Relaxed structures: Pd2GeO6

Sheets with different numbers of layers were taken from layered Pd2GeO6, stacked as in the bulk. Each sheet stands free in vacuum, and its atoms and in-plane lattice relaxed.

Pd2GeO6 (C2/m), relaxed in rVV10:
{"group": "C2/m", "cell": {"a": 12.368, "b": 3.044, "c": 5.625, "beta": 95.5}, "sites": [["Ge", "2a", 0, 0, 0], ["O", "4i", 0.0009, 0.5, 0.2287], ["O", "4i", 0.1559, 0, 0.0886], ["O", "4i", 0.1718, 0, 0.5725], ["Pd", "4i", 0.1637, 0.5, 0.3308]]}

Pd2GeO6 (C2/m), relaxed in r2SCAN+D3(BJ)-ATM:
{"group": "C2/m", "cell": {"a": 12.345, "b": 2.973, "c": 5.626, "beta": 97.64}, "sites": [["Ge", "2a", 0, 0, 0], ["O", "4i", 0.0025, 0.5, 0.2235], ["O", "4i", 0.1536, 0, 0.0906], ["O", "4i", 0.1734, 0, 0.569], ["Pd", "4i", 0.1638, 0.5, 0.3303]]}

A sheet of Pd2GeO6 (C2/m), 1 layer, relaxed in r2SCAN+D3(BJ):
9
Lattice="7.899 0.0027 0 -0.5575 2.9121 0 0 0 14.9945" pbc="T T F"
O 3.398 0.65 6.506
O 0.504 1.606 6.525
O 5.739 2.608 6.533
Ge 0 0 7.497
Pd 5.115 0.979 7.508
Pd 2.227 1.936 7.486
O 1.603 0.307 8.462
O 6.837 1.309 8.47
O 3.944 2.264 8.489

A sheet of Pd2GeO6 (C2/m), 1 layer, relaxed in rVV10:
9
Lattice="8.0677 -0.0001 0 -0.5704 2.9798 0 0 0 14.9945" pbc="T T F"
O 3.469 0.664 6.492
O 0.522 1.644 6.503
O 5.85 2.664 6.517
Ge 0 0 7.497
Pd 5.223 1 7.51
Pd 2.274 1.98 7.485
O 1.648 0.315 8.478
O 6.976 1.335 8.492
O 4.029 2.316 8.503

A sheet of Pd2GeO6 (C2/m), 1 layer, relaxed in r2SCAN+D3(BJ)-ATM:
9
Lattice="7.8992 0.0026 0 -0.5575 2.9123 0 0 0 14.9945" pbc="T T F"
O 3.398 0.65 6.506
O 0.504 1.606 6.525
O 5.739 2.608 6.533
Ge 0 0 7.497
Pd 5.115 0.979 7.508
Pd 2.227 1.936 7.486
O 1.603 0.307 8.461
O 6.838 1.309 8.469
O 3.944 2.264 8.488

A sheet of Pd2GeO6 (C2/m), 2 layers, relaxed in r2SCAN+D3(BJ):
18
Lattice="7.9069 0.0027 0 -0.558 2.9149 0 0 0 19.3487" pbc="T T F"
O 3.401 0.651 6.476
O 0.504 1.607 6.494
O 5.743 2.61 6.503
Ge -0.001 0 7.465
Pd 5.119 0.98 7.478
Pd 2.228 1.937 7.454
O 1.604 0.307 8.426
O 6.844 1.31 8.433
O 3.946 2.266 8.452
O 4.996 0.956 10.915
O 2.33 1.957 10.922
O 7.337 2.915 10.897
Pd 1.705 0.326 11.894
Pd 6.721 1.287 11.871
Ge 3.934 2.264 11.884
O 5.539 2.571 12.846
O 3.43 0.657 12.855
O 0.533 1.613 12.873

A sheet of Pd2GeO6 (C2/m), 2 layers, relaxed in rVV10:
18
Lattice="8.0794 -0.0001 0 -0.5712 2.9841 0 0 0 19.3487" pbc="T T F"
O 3.476 0.665 6.477
O 0.524 1.647 6.484
O 5.858 2.668 6.501
Ge 0.002 0 7.477
Pd 5.232 1.002 7.494
Pd 2.279 1.983 7.467
O 1.652 0.316 8.455
O 6.99 1.338 8.468
O 4.034 2.319 8.481
O 5.108 0.978 10.881
O 2.367 2 10.893
O 7.493 2.981 10.868
Pd 1.739 0.333 11.881
Pd 6.866 1.314 11.854
Ge 4.017 2.316 11.872
O 5.668 2.632 12.848
O 3.494 0.669 12.864
O 0.542 1.651 12.872

A sheet of Pd2GeO6 (C2/m), 2 layers, relaxed in r2SCAN+D3(BJ)-ATM:
18
Lattice="7.9087 0.0026 0 -0.5582 2.9158 0 0 0 19.3487" pbc="T T F"
O 3.4 0.651 6.463
O 0.502 1.607 6.481
O 5.743 2.611 6.49
Pd 2.227 1.938 7.441
Pd 5.119 0.98 7.465
Ge 7.348 2.918 7.452
O 1.603 0.307 8.413
O 6.844 1.31 8.42
O 3.945 2.267 8.438
O 4.999 0.957 10.929
O 2.332 1.958 10.936
O 7.34 2.916 10.91
Pd 1.707 0.327 11.908
Pd 6.725 1.287 11.884
Ge 3.937 2.265 11.897
O 3.432 0.657 12.868
O 0.535 1.614 12.885
O 5.542 2.572 12.858

A sheet of Pd2GeO6 (C2/m), 3 layers, relaxed in r2SCAN+D3(BJ):
27
Lattice="7.9113 0.0027 0 -0.5583 2.9166 0 0 0 23.7029" pbc="T T F"
O 3.404 0.652 6.468
O 0.506 1.609 6.485
O 5.748 2.612 6.494
Pd 2.231 1.939 7.445
Ge 0.001 0 7.456
Pd 5.123 0.981 7.468
O 1.607 0.308 8.416
O 6.849 1.311 8.423
O 3.95 2.268 8.441
O 4.998 0.957 10.884
O 2.33 1.958 10.892
O 7.34 2.917 10.867
Pd 6.724 1.287 11.84
Pd 1.705 0.326 11.863
Ge 3.936 2.265 11.851
O 3.431 0.657 12.819
O 0.531 1.613 12.836
O 5.542 2.573 12.811
O 1.58 0.303 15.28
O 6.823 1.306 15.287
O 3.922 2.262 15.262
Pd 3.306 0.633 16.235
Ge 0.518 1.611 16.247
Pd 5.64 2.591 16.258
O 0.013 0.002 17.218
O 5.026 0.962 17.235
O 2.124 1.918 17.209

A sheet of Pd2GeO6 (C2/m), 3 layers, relaxed in rVV10:
27
Lattice="8.084 0 0 -0.5715 2.9857 0 0 0 23.7029" pbc="T T F"
O 3.478 0.666 6.471
O 0.524 1.648 6.478
O 5.861 2.67 6.495
Ge 0.001 0 7.47
Pd 5.234 1.002 7.488
Pd 2.28 1.984 7.46
O 1.652 0.316 8.448
O 6.993 1.339 8.461
O 4.036 2.32 8.473
O 5.113 0.979 10.862
O 2.369 2.001 10.877
O 7.499 2.983 10.852
Pd 6.872 1.315 11.837
Pd 1.742 0.333 11.866
Ge 4.021 2.317 11.851
O 3.5 0.67 12.841
O 5.673 2.634 12.826
O 0.542 1.651 12.851
O 1.621 0.31 15.242
O 4.006 2.314 15.23
O 6.961 1.333 15.255
Pd 3.379 0.647 16.215
Ge 0.528 1.649 16.233
Pd 5.762 2.651 16.243
O 0.005 0.001 17.225
O 5.136 0.983 17.232
O 2.181 1.965 17.208

A sheet of Pd2GeO6 (C2/m), 3 layers, relaxed in r2SCAN+D3(BJ)-ATM:
27
Lattice="7.9132 0.0026 0 -0.5585 2.9175 0 0 0 23.7029" pbc="T T F"
O 3.402 0.651 6.432
O 0.503 1.608 6.45
O 5.747 2.612 6.46
Pd 5.122 0.98 7.433
Pd 2.229 1.939 7.409
Ge 7.353 2.92 7.42
O 1.604 0.307 8.38
O 6.849 1.311 8.388
O 3.948 2.268 8.405
O 4.999 0.957 10.884
O 2.331 1.958 10.892
O 7.342 2.918 10.867
Pd 6.726 1.288 11.839
Pd 1.706 0.327 11.864
Ge 3.937 2.266 11.851
O 3.433 0.657 12.819
O 0.532 1.614 12.836
O 5.543 2.573 12.81
O 1.583 0.303 15.315
O 6.828 1.307 15.323
O 3.926 2.264 15.298
Pd 3.31 0.634 16.27
Ge 0.521 1.612 16.283
Pd 5.645 2.593 16.294
O 2.127 1.919 17.243
O 0.016 0.003 17.253
O 5.03 0.963 17.27
